Relaxed structures from a DFT study of SiGe (F-43m) with Ga on 1.56% of the Si sites (3.7×10²⁰ cm⁻³); ordered alloy, periodic array of neutral dopants, at the undoped r2SCAN lattice

They can include metastable forms, forms that only their symmetry keeps from distorting, and reference structures, such as a clean host or a free molecule. Many lattices were held, and may come from another functional.

A doped cell (1 Ga, 64 Ge and 63 Si atoms), relaxed in r2SCAN on the undoped crystal's lattice:
128
Lattice="0 11.0936 11.0936 11.0936 0 11.0936 11.0936 11.0936 0" pbc="T T T"
Ge -0.001 0.001 0.001
Ge 2.772 2.772 -0.001
Ge 8.321 8.321 -0.001
Si 1.384 1.39 1.39
Si 4.159 4.161 1.386
Si 6.933 6.934 1.386
Si 9.704 9.71 1.39
Ge 2.772 -0.001 2.772
Ge 5.546 2.773 2.773
Ge 2.771 5.546 2.774
Ge 8.321 5.547 2.773
Ge 5.547 8.322 2.774
Ge 11.094 8.321 2.772
Si 4.159 1.386 4.161
Si 1.382 4.16 4.16
Si 6.933 4.16 4.16
Si 4.159 6.934 4.159
Si 9.708 6.934 4.161
Si 6.933 9.712 4.16
Si 12.48 9.707 4.161
Si 9.707 12.48 4.177
Ge 2.771 2.774 5.546
Ge 8.321 2.773 5.547
Ge 5.546 5.547 5.547
Ge 2.772 8.321 5.548
Ge 8.32 8.322 5.546
Ge 13.863 8.324 5.542
Ge 11.098 11.09 5.542
Ge 8.328 13.859 5.554
Si 6.933 1.386 6.934
Si 4.159 4.159 6.934
Si 9.708 4.161 6.934
Si 1.384 6.93 6.93
Si 6.934 6.934 6.934
Si 12.483 6.934 6.934
Si 4.163 9.71 6.93
Si 9.707 9.709 6.934
Si 15.253 9.705 6.934
Si 6.95 12.48 6.934
Si 12.478 12.48 6.934
Si 9.707 15.237 6.934
Ge 8.321 -0.001 8.321
Ge 5.547 2.774 8.322
Ge 11.094 2.772 8.321
Ge 2.772 5.548 8.321
Ge 8.32 5.546 8.322
Ge 13.863 5.542 8.324
Ge -0.001 8.319 8.319
Ge 5.546 8.321 8.321
Ge 11.093 8.319 8.319
Ge 16.645 8.324 8.324
Ge 2.774 11.094 8.319
Ge 8.316 11.09 8.324
Ge 13.868 11.094 8.319
Ge 11.098 13.871 8.324
Si 9.704 1.39 9.71
Si 6.933 4.16 9.712
Si 12.48 4.161 9.707
Si 4.163 6.93 9.71
Si 9.707 6.934 9.709
Si 15.253 6.934 9.705
Si 1.387 9.707 9.707
Si 6.934 9.707 9.707
Si 12.48 9.707 9.707
Si 18.026 9.707 9.707
Si 4.163 12.483 9.704
Si 9.707 12.48 9.705
Si 15.253 12.48 9.709
Si 6.933 15.254 9.702
Si 12.48 15.253 9.707
Si 9.704 18.024 9.704
Ge 11.098 5.542 11.09
Ge 2.774 8.319 11.094
Ge 8.316 8.324 11.09
Ge 13.868 8.319 11.094
Ge 5.546 11.093 11.093
Ge 11.093 11.094 11.094
Ge 16.645 11.09 11.09
Ge 8.32 13.868 11.091
Ge 13.863 13.871 11.09
Ge 19.412 13.869 11.103
Ge 5.547 16.64 11.091
Ge 11.094 16.642 11.093
Ge 16.642 16.639 11.103
Si 9.707 4.177 12.48
Si 6.95 6.934 12.48
Si 12.478 6.934 12.48
Si 4.163 9.704 12.483
Si 9.707 9.705 12.48
Si 15.253 9.709 12.48
Si 6.934 12.479 12.479
Si 12.483 12.48 12.48
Si 18.01 12.48 12.48
Si 15.253 15.237 12.48
Si 9.708 15.253 12.479
Si 12.483 18.024 12.483
Ge 8.328 5.554 13.859
Ge 11.098 8.324 13.871
Ge 8.32 11.091 13.868
Ge 13.863 11.09 13.871
Ge 19.412 11.103 13.869
Ge 11.096 13.868 13.868
Ge 16.633 13.859 13.859
Ge 22.178 13.869 13.869
Ge 13.877 16.639 13.869
Ge 16.642 19.404 13.869
Si 9.707 6.934 15.237
Si 15.253 12.48 15.237
Si 6.933 9.702 15.254
Si 12.48 9.707 15.253
Si 9.708 12.479 15.253
Si 12.485 15.254 15.254
Ga 18.027 15.254 15.254
Si 15.253 18.028 15.271
Ge 5.547 11.091 16.64
Ge 11.094 11.093 16.642
Ge 16.642 11.103 16.639
Ge 13.877 13.869 16.639
Ge 11.096 16.64 16.64
Ge 16.633 16.648 16.648
Ge 22.178 16.639 16.639
Ge 19.412 19.404 16.639
Si 9.704 9.704 18.024
Si 12.483 12.483 18.024
Si 15.253 15.271 18.028
Si 18.01 18.028 18.028
Ge 16.642 13.869 19.404
Ge 19.412 16.639 19.404
